Relaxed structures: CdZnSSe

Biaxial strain was applied to CdZnSSe in the (0001) plane. Positive strain is tensile. Indices refer to the conventional cell of the ordered crystal (P3m1). The atoms and the rest of the lattice relaxed, so that the only stress is the imposed one.

CdZnSSe (P3m1), relaxed in PBE (VASP):
{"group": "P3m1", "cell": {"a": 4.12, "c": 6.759}, "sites": [["Cd", "1b", "1/3", "2/3", 0.4939], ["S", "1a", 0, 0, 0.358], ["Se", "1b", "1/3", "2/3", 0.89], ["Zn", "1a", 0, 0, 0.0098]]}

CdZnSSe (P3m1), -2.4% biaxial strain in the (0001) plane, relaxed in PBE (VASP):
{"group": "P3m1", "cell": {"a": 4.021, "c": 6.873}, "sites": [["Cd", "1b", "1/3", "2/3", 0.4992], ["S", "1a", 0, 0, 0.3535], ["Se", "1b", "1/3", "2/3", 0.8866], ["Zn", "1a", 0, 0, 0.0124]]}

CdZnSSe (P3m1), -1.2% biaxial strain in the (0001) plane, relaxed in PBE (VASP):
{"group": "P3m1", "cell": {"a": 4.07, "c": 6.816}, "sites": [["Cd", "1b", "1/3", "2/3", 0.4966], ["S", "1a", 0, 0, 0.3557], ["Se", "1b", "1/3", "2/3", 0.8884], ["Zn", "1a", 0, 0, 0.011]]}

CdZnSSe (P3m1), +1.2% biaxial strain in the (0001) plane, relaxed in PBE (VASP):
{"group": "P3m1", "cell": {"a": 4.169, "c": 6.703}, "sites": [["Cd", "1b", "1/3", "2/3", 0.4913], ["S", "1a", 0, 0, 0.3602], ["Se", "1b", "1/3", "2/3", 0.8916], ["Zn", "1a", 0, 0, 0.0086]]}

CdZnSSe (P3m1), +2.4% biaxial strain in the (0001) plane, relaxed in PBE (VASP):
{"group": "P3m1", "cell": {"a": 4.219, "c": 6.647}, "sites": [["Cd", "1b", "1/3", "2/3", 0.4888], ["S", "1a", 0, 0, 0.3624], ["Se", "1b", "1/3", "2/3", 0.8931], ["Zn", "1a", 0, 0, 0.0074]]}

CdZnSSe (P3m1), +2.4% biaxial strain in the (0001) plane, other dimensions held, relaxed in PBE (VASP):
{"group": "P3m1", "cell": {"a": 4.219, "c": 6.759}, "sites": [["Cd", "1b", "1/3", "2/3", 0.4904], ["S", "1a", 0, 0, 0.3606], ["Se", "1b", "1/3", "2/3", 0.8915], ["Zn", "1a", 0, 0, 0.0092]]}
